Relaxed structures: SnGeS2Se2

In a sheet of SnGeS2Se2, a fraction x of the Se atoms was replaced by Te. Every composition used one cell of 12 atoms with 4 of these sites, and the atoms and the in-plane lattice relaxed.

A sheet of SnGeS2Se2, relaxed in PBE (GPAW):
12
Lattice="3.6643 0 0 0 12.6675 0 0 0 16.1402" pbc="T T F"
Se 0 8.392 6.507
Se 1.832 11.501 6.451
S 0 2.15 6.579
S 1.832 5.375 6.647
Sn 1.832 3.219 8.045
Ge 0 6.372 8.032
Ge 1.832 9.41 8.036
Sn 0 12.653 8.058
S 1.832 7.416 9.381
S 1.832 1.064 9.534
Se 0 10.4 9.579
Se 0 4.385 9.656

A sheet of Sn2Ge2S4TeSe3, relaxed in PBE (GPAW):
12
Lattice="3.6648 0 0 0 12.8188 0 0 0 16.2448" pbc="T T F"
Se 0 8.496 6.512
S 0 2.146 6.638
S 1.832 5.435 6.646
Se 1.832 11.666 6.585
Ge 0 6.413 8.036
Ge 1.832 9.453 8.022
Sn 1.832 3.271 8.074
Sn 0 0.034 8.194
S 1.832 7.452 9.375
S 1.832 1.171 9.625
Se 0 4.453 9.671
Te 0 10.512 9.938

A sheet of SnGeS2TeSe, relaxed in PBE (GPAW):
12
Lattice="3.6568 0 0 0 12.9789 0 0 0 16.2806" pbc="T T F"
Te 1.828 11.774 6.156
Se 0 8.488 6.544
S 0 2.246 6.69
S 1.828 5.492 6.859
Ge 1.828 9.581 8.023
Sn 0 0.005 8.136
Sn 1.828 3.284 8.147
Ge 0 6.581 8.207
S 1.828 7.694 9.499
Se 0 10.671 9.54
S 1.828 1.055 9.601
Te 0 4.513 10.126

A sheet of Sn2Ge2S4Te3Se, relaxed in PBE (GPAW):
12
Lattice="3.6924 0 0 0 13.1418 0 0 0 16.3164" pbc="T T F"
Te 0 8.679 6.36
Se 1.846 12.027 6.531
S 0 2.227 6.62
S 1.846 5.511 6.794
Sn 0 0.02 8.099
Sn 1.846 3.277 8.054
Ge 0 6.589 8.166
Ge 1.846 9.736 8.156
S 1.846 7.676 9.462
S 1.846 1.15 9.557
Te 0 10.842 9.921
Te 0 4.545 10.022

A sheet of SnGeS2Te2, relaxed in PBE (GPAW):
12
Lattice="3.6793 0 0 0 13.3589 0 0 0 16.3522" pbc="T T F"
Te 1.84 12.229 6.25
Te 0 8.75 6.37
S 0 2.31 6.702
S 1.84 5.58 6.854
Sn 1.84 3.368 8.13
Sn 0 0.084 8.171
Ge 0 6.685 8.205
Ge 1.84 9.817 8.167
S 1.84 7.791 9.507
S 1.84 1.187 9.619
Te 0 11.039 9.89
Te 0 4.635 10.093
